Relaxed structures: Al3PSb2

In Al3PSb2, one P atom in 5 was replaced by Ge or Se. All runs used one cell of 30 atoms, in which the atoms and the lattice relaxed.

Ge substituting for P in Al3PSb2 (I-4m2), 1 in 5, relaxed in PBEsol (VASP):
{"group": "I-4", "cell": {"a": 9.422, "c": 17.785}, "sites": [["Al", "2c", 0, 0.5, 0.25], ["Al", "4f", 0, 0.5, 0.5717], ["Al", "8g", 0.0975, 0.8014, 0.7488], ["Al", "8g", 0.1035, 0.7918, 0.4303], ["Al", "8g", 0.1038, 0.8018, 0.0706], ["Ge", "2b", 0, 0, 0.5], ["P", "8g", 0.0929, 0.2992, 0.9999], ["Sb", "4e", 0, 0, 0.1603], ["Sb", "8g", 0.1001, 0.3003, 0.3395], ["Sb", "8g", 0.1035, 0.3003, 0.6608]]}

Se substituting for P in Al3PSb2 (I-4m2), 1 in 5, spin-polarized, relaxed in PBEsol (VASP):
{"group": "I-4", "cell": {"a": 9.488, "c": 17.569}, "sites": [["Al", "2a", 0, 0, 0], ["Al", "4e", 0, 0, 0.3201], ["Al", "8g", 0.0989, 0.3016, 0.5002], ["Al", "8g", 0.1023, 0.3014, 0.8197], ["Al", "8g", 0.1072, 0.2853, 0.1772], ["P", "8g", 0.0939, 0.7988, 0.749], ["Sb", "4f", 0, 0.5, 0.5905], ["Sb", "8g", 0.1001, 0.801, 0.4106], ["Sb", "8g", 0.1015, 0.8002, 0.0898], ["Se", "2c", 0, 0.5, 0.25]]}
